Relaxed structures: Y2RuCo

The outermost plane of Co on both faces of a (110) film of Y2RuCo was replaced by Fe, Cu or Pt. The film has 12 atoms in its cell. They relaxed, at the in-plane lattice that an earlier step gave it.

A (110) film of Y2RuCo, about 7 Å thick, spin-polarized, relaxed in PBEsol:
12
Lattice="4.7027 0 0 0 6.6506 0 0 0 17.703" pbc="T T F"
Y 0 1.656 6.444
Y 0 4.994 6.444
Ru 2.351 0 6.654
Co 2.351 3.325 6.729
Co 0 0 8.852
Y 2.351 1.652 8.852
Ru 0 3.325 8.852
Y 2.351 4.998 8.852
Ru 2.351 0 11.049
Co 2.351 3.325 10.974
Y 0 1.656 11.259
Y 0 4.994 11.259

A (110) film of Y2RuCo, about 7 Å thick, spin-polarized, relaxed in r2SCAN (doubtful):
12
Lattice="4.7027 0 0 0 6.6506 0 0 0 17.703" pbc="T T F"
Y 0 1.648 6.387
Y 0 5.003 6.387
Ru 2.351 0 6.562
Co 2.351 3.325 6.565
Co 0 0 8.852
Y 2.351 1.664 8.852
Ru 0 3.325 8.852
Y 2.351 4.986 8.852
Ru 2.351 0 11.141
Co 2.351 3.325 11.138
Y 0 1.648 11.316
Y 0 5.003 11.316

A (110) film of Y2RuCo, about 7 Å thick, with Fe for the outermost Co, spin-polarized, relaxed in PBEsol:
12
Lattice="4.7027 0 0 0 6.6506 0 0 0 17.815" pbc="T T F"
Y 0 1.624 6.472
Y 0 5.027 6.472
Ru 2.351 0 6.72
Fe 2.351 3.325 6.725
Co 0 0 8.908
Y 2.351 1.63 8.908
Ru 0 3.325 8.908
Y 2.351 5.021 8.908
Ru 2.351 0 11.095
Fe 2.351 3.325 11.09
Y 0 1.624 11.343
Y 0 5.027 11.343

A (110) film of Y2RuCo, about 7 Å thick, with Fe for the outermost Co, spin-polarized, relaxed in r2SCAN:
12
Lattice="4.7027 0 0 0 6.6506 0 0 0 17.815" pbc="T T F"
Y 0 1.625 6.389
Y 0 5.025 6.389
Fe 2.351 3.325 6.645
Ru 2.351 0 6.66
Co 0 0 8.908
Y 2.351 1.639 8.908
Ru 0 3.325 8.908
Y 2.351 5.011 8.908
Ru 2.351 0 11.155
Fe 2.351 3.325 11.17
Y 0 1.625 11.426
Y 0 5.025 11.426

A (110) film of Y2RuCo, about 7 Å thick, with Cu for the outermost Co, relaxed in PBEsol:
12
Lattice="4.7027 0 0 0 6.6506 0 0 0 17.815" pbc="T T F"
Y 0 1.602 6.505
Y 0 5.049 6.505
Ru 2.351 0 6.705
Cu 2.351 3.325 6.683
Co 0 0 8.908
Y 2.351 1.611 8.908
Ru 0 3.325 8.908
Y 2.351 5.04 8.908
Ru 2.351 0 11.11
Cu 2.351 3.325 11.132
Y 0 1.602 11.31
Y 0 5.049 11.31

A (110) film of Y2RuCo, about 7 Å thick, with Cu for the outermost Co, relaxed in r2SCAN:
12
Lattice="4.7027 0 0 0 6.6506 0 0 0 17.815" pbc="T T F"
Y 0 1.604 6.451
Y 0 5.047 6.451
Cu 2.351 3.325 6.649
Ru 2.351 0 6.66
Co 0 0 8.908
Y 2.351 1.616 8.908
Ru 0 3.325 8.908
Y 2.351 5.035 8.908
Ru 2.351 0 11.155
Cu 2.351 3.325 11.166
Y 0 1.604 11.364
Y 0 5.047 11.364

A (110) film of Y2RuCo, about 7 Å thick, with Pt for the outermost Co, spin-polarized, relaxed in PBEsol:
12
Lattice="4.7027 0 0 0 6.6506 0 0 0 17.815" pbc="T T F"
Y 0 1.642 6.465
Y 0 5.009 6.465
Pt 2.351 3.325 6.62
Ru 2.351 0 6.672
Co 0 0 8.908
Y 2.351 1.636 8.908
Ru 0 3.325 8.908
Y 2.351 5.014 8.908
Ru 2.351 0 11.143
Pt 2.351 3.325 11.195
Y 0 1.642 11.35
Y 0 5.009 11.35

A (110) film of Y2RuCo, about 7 Å thick, with Pt for the outermost Co, spin-polarized, relaxed in r2SCAN (doubtful):
12
Lattice="4.7027 0 0 0 6.6506 0 0 0 17.815" pbc="T T F"
Y 0 1.656 6.392
Y 0 4.995 6.392
Ru 2.351 0 6.608
Pt 2.351 3.325 6.579
Co 0 0 8.908
Y 2.351 1.657 8.908
Ru 0 3.325 8.908
Y 2.351 4.994 8.908
Ru 2.351 0 11.207
Pt 2.351 3.325 11.236
Y 0 1.656 11.423
Y 0 4.995 11.423
